Relaxed structures from a DFT study of SiGe (F-43m) with Sb on 1.56% of the Si sites (3.7×10²⁰ cm⁻³); ordered alloy, periodic array of neutral dopants, at the undoped r2SCAN lattice

They can include metastable forms, forms that only their symmetry keeps from distorting, and reference structures, such as a clean host or a free molecule. Many lattices were held, and may come from another functional.

A doped cell (64 Ge, 1 Sb and 63 Si atoms), relaxed in r2SCAN on the undoped crystal's lattice:
128
Lattice="0 11.0936 11.0936 11.0936 0 11.0936 11.0936 11.0936 0" pbc="T T T"
Ge 0 0 0
Ge 2.775 2.774 0.001
Ge 5.546 5.548 0.004
Ge 8.32 8.319 0.001
Si 1.39 1.383 1.383
Si 4.161 4.159 1.387
Si 6.935 6.933 1.387
Si 9.71 9.704 1.383
Ge 2.775 0.001 2.774
Ge 0.012 2.775 2.775
Ge 5.547 2.774 2.774
Ge 2.777 5.548 2.772
Ge 8.32 5.546 2.774
Ge 5.546 8.316 2.772
Ge 11.092 8.319 2.774
Ge 8.319 11.082 2.775
Si 9.741 12.446 4.145
Si 4.161 1.387 4.159
Si 1.396 4.16 4.16
Si 6.933 4.16 4.16
Si 4.161 6.933 4.161
Si 9.706 6.933 4.159
Si 6.933 9.697 4.16
Si 12.48 9.707 4.154
Ge 5.546 0.004 5.548
Ge 2.777 2.772 5.548
Ge 8.32 2.774 5.546
Ge 0.012 5.545 5.545
Ge 5.547 5.546 5.546
Ge 11.09 5.548 5.548
Ge 2.775 8.319 5.547
Ge 8.322 8.316 5.548
Ge 5.548 11.082 5.545
Ge 13.852 8.335 5.553
Ge 11.109 11.078 5.553
Ge 8.441 13.746 5.668
Si 6.935 1.387 6.933
Si 4.161 4.161 6.933
Si 9.706 4.159 6.933
Si 1.39 6.937 6.937
Si 6.932 6.933 6.933
Si 12.476 6.933 6.933
Si 4.157 9.704 6.937
Si 9.707 9.702 6.933
Si 15.254 9.711 6.933
Si 12.485 12.48 6.933
Si 6.918 12.446 6.968
Si 9.741 15.269 6.968
Ge 8.32 0.001 8.319
Ge 5.546 2.772 8.316
Ge 11.092 2.774 8.319
Ge 2.775 5.547 8.319
Ge 8.322 5.548 8.316
Ge 13.852 5.553 8.335
Ge 0 8.321 8.321
Ge 5.547 8.319 8.319
Ge 11.095 8.321 8.321
Ge 16.634 8.335 8.335
Ge 2.773 11.093 8.321
Ge 8.327 11.078 8.335
Ge 13.866 11.093 8.321
Ge 5.548 13.868 8.332
Ge 11.109 13.861 8.335
Ge 8.319 16.639 8.332
Si 9.71 1.383 9.704
Si 6.933 4.16 9.697
Si 12.48 4.154 9.707
Si 4.157 6.937 9.704
Si 9.707 6.933 9.702
Si 15.254 6.933 9.711
Si 1.387 9.707 9.707
Si 6.927 9.707 9.707
Si 12.48 9.707 9.707
Si 18.033 9.707 9.707
Si 4.157 12.477 9.71
Si 9.707 12.48 9.711
Si 15.254 12.48 9.702
Si 6.933 15.254 9.717
Si 12.48 15.26 9.707
Si 9.71 18.03 9.71
Ge 8.319 2.775 11.082
Ge 5.548 5.545 11.082
Ge 11.109 5.553 11.078
Ge 2.773 8.321 11.093
Ge 8.327 8.335 11.078
Ge 13.866 8.321 11.093
Ge 5.547 11.095 11.095
Ge 11.095 11.093 11.093
Ge 16.634 11.078 11.078
Ge 8.322 13.866 11.097
Ge 13.852 13.861 11.078
Ge 11.092 16.64 11.095
Si 9.741 4.145 12.446
Si 6.918 6.968 12.446
Si 18.043 12.446 12.446
Si 15.219 15.269 12.446
Si 12.485 6.933 12.48
Si 4.157 9.71 12.477
Si 9.707 9.711 12.48
Si 15.254 9.702 12.48
Si 6.932 12.481 12.481
Si 12.476 12.48 12.48
Si 9.706 15.255 12.481
Si 12.477 18.03 12.477
Ge 8.441 5.668 13.746
Ge 16.519 13.746 13.746
Ge 5.548 8.332 13.868
Ge 11.109 8.335 13.861
Ge 8.322 11.097 13.866
Ge 13.852 11.078 13.861
Ge 11.09 13.866 13.866
Ge 13.855 16.639 13.868
Si 15.219 18.061 15.238
Si 9.741 6.968 15.269
Si 6.933 9.717 15.254
Si 12.48 9.707 15.26
Si 15.219 12.446 15.269
Si 9.706 12.481 15.255
Si 12.471 15.254 15.254
Sb 18.027 15.254 15.254
Ge 8.319 8.332 16.639
Ge 11.092 11.095 16.64
Ge 13.855 13.868 16.639
Ge 16.519 16.761 16.761
Si 9.71 9.71 18.03
Si 12.477 12.477 18.03
Si 15.219 15.238 18.061
Si 18.043 18.061 18.061
